Relaxed structures: PtCo3Ge2Si2

In PtCo3Ge2Si2, every Ge atom was replaced by Ti, V or Sn. Each began in the structure of PtCo3Ge2Si2, and the atoms and the lattice relaxed within its symmetry.

PtCo3Ti2Si2 (Pm), relaxed in PBEsol (VASP):
{"group": "Pm", "cell": {"a": 4.982, "b": 3.905, "c": 5.188, "beta": 94.09}, "sites": [["Co", "1a", 0.0596, 0, 0.8238], ["Co", "1a", 0.5584, 0, 0.6806], ["Co", "1b", 0.4278, 0.5, 0.3454], ["Pt", "1b", 0.9229, 0.5, 0.1256], ["Si", "1a", 0.1775, 0, 0.4015], ["Si", "1a", 0.6179, 0, 0.1555], ["Ti", "1b", 0.3757, 0.5, 0.8684], ["Ti", "1b", 0.8601, 0.5, 0.5991]]}

PtCo3V2Si2 (Pm), relaxed in PBEsol (VASP):
{"group": "Pm", "cell": {"a": 4.838, "b": 3.88, "c": 5.11, "beta": 92.31}, "sites": [["Co", "1a", 0.0474, 0, 0.8196], ["Co", "1a", 0.5464, 0, 0.6756], ["Co", "1b", 0.44, 0.5, 0.3463], ["Pt", "1b", 0.9364, 0.5, 0.1377], ["Si", "1a", 0.1632, 0, 0.3928], ["Si", "1a", 0.6188, 0, 0.1412], ["V", "1b", 0.3828, 0.5, 0.8742], ["V", "1b", 0.8649, 0.5, 0.6125]]}

PtCo3Sn2Si2 (Pm), unstable to distortion according to a learned potential, relaxed in PBEsol (VASP):
{"group": "Pm", "cell": {"a": 5.45, "b": 3.503, "c": 6.199, "beta": 92.12}, "sites": [["Co", "1a", 0.4974, 0, 0.6845], ["Co", "1a", 0.9776, 0, 0.8432], ["Co", "1b", 0.4995, 0.5, 0.2838], ["Pt", "1b", 0.9966, 0.5, 0.2122], ["Si", "1a", 0.2362, 0, 0.4009], ["Si", "1a", 0.6756, 0, 0.0803], ["Sn", "1b", 0.3084, 0.5, 0.898], ["Sn", "1b", 0.8087, 0.5, 0.5971]]}

PtCo3Sn2Si2 (Pm), held on the lattice of PtCo3Ge2Si2, relaxed in r2SCAN (VASP):
{"group": "Pm", "cell": {"a": 5.289, "b": 3.273, "c": 6.025, "beta": 90.09}, "sites": [["Co", "1a", 0.4993, 0, 0.3226], ["Co", "1a", 0.9951, 0, 0.1756], ["Co", "1b", 0.4923, 0.5, 0.7062], ["Pt", "1b", 0.9905, 0.5, 0.7969], ["Si", "1a", 0.2108, 0, 0.5713], ["Si", "1a", 0.6776, 0, 0.9273], ["Sn", "1b", 0.3231, 0.5, 0.0908], ["Sn", "1b", 0.8114, 0.5, 0.4093]]}

PtCo3Sn2Si2 (Pm), held on the lattice of PtCo3Ge2Si2, relaxed in PBEsol (VASP):
{"group": "Pm", "cell": {"a": 5.282, "b": 3.267, "c": 5.984, "beta": 90.11}, "sites": [["Co", "1a", 0.5012, 0, 0.324], ["Co", "1a", 0.9958, 0, 0.1732], ["Co", "1b", 0.4909, 0.5, 0.7045], ["Pt", "1b", 0.9889, 0.5, 0.7988], ["Si", "1a", 0.211, 0, 0.5727], ["Si", "1a", 0.6762, 0, 0.9259], ["Sn", "1b", 0.3233, 0.5, 0.0926], ["Sn", "1b", 0.8128, 0.5, 0.4083]]}
